Computed properties of CuMgS2 (P-4m2)

This crystal was modelled from CuZnS2 (P-4m2; itself made from ZnS by substitution) by replacing Zn by Mg.

We optimised the atoms and lattice with plane-wave PBE in GPAW, keeping the symmetry. For comparison we relaxed it with the machine-learned potential PET-OMat-S.

Computing times, on virtual CPUs of a shared server
Method | k-points | One run
PBE (GPAW) | 9×9×6 | 50 s on 2 CPUs
r2SCAN (VASP) | 9×9×6 | not given
PET-OMat-S | n/a | under 1 s on 1 CPU
One run is the wall time to compute the 4-atom cell from scratch, at fixed geometry with those k-points, plus any analysis of its bands, orbitals and charges, which differs between methods.

The density of states is a broadened average over interpolated bands, and can be 20% or more from the value at the Fermi level itself. The formation energy's elemental references include the S8 molecule. The Fermi velocity is from interpolated bands, which at times puts it 10 to 20% too low.

The crystal is tetragonal (P-4m2). Its primitive cell in POSCAR format:
CuMgS2
1.0
0 -2.7061 2.7061
0 2.7061 2.7061
-5.6127 0 0
S Cu Mg
2 1 1
Direct
0 0.5 0.7289
0.5 0 0.2711
0.5 0.5 0.5
0 0 0

Property | PBE | PET-OMat-S
Formation energy (eV/atom) | −0.708 | −0.702
Volume per atom (Å³) | 20.55 | 20.39
Bulk modulus (GPa) | n/a | 65
Density of states at E_F (states/eV per atom) | 0.81 | n/a
Shear modulus (GPa) | n/a | 11
Debye temperature from elasticity (K) | n/a | 235
Highest phonon at Γ (cm⁻¹) | 338 | 336
Mean Fermi velocity (10⁵ m/s) | 2.5 | n/a

It has no band gap in PBE, and the states at the Fermi level are mainly Cu d and S p.

At 0 K, PBE finds no imaginary vibration at the zone centre.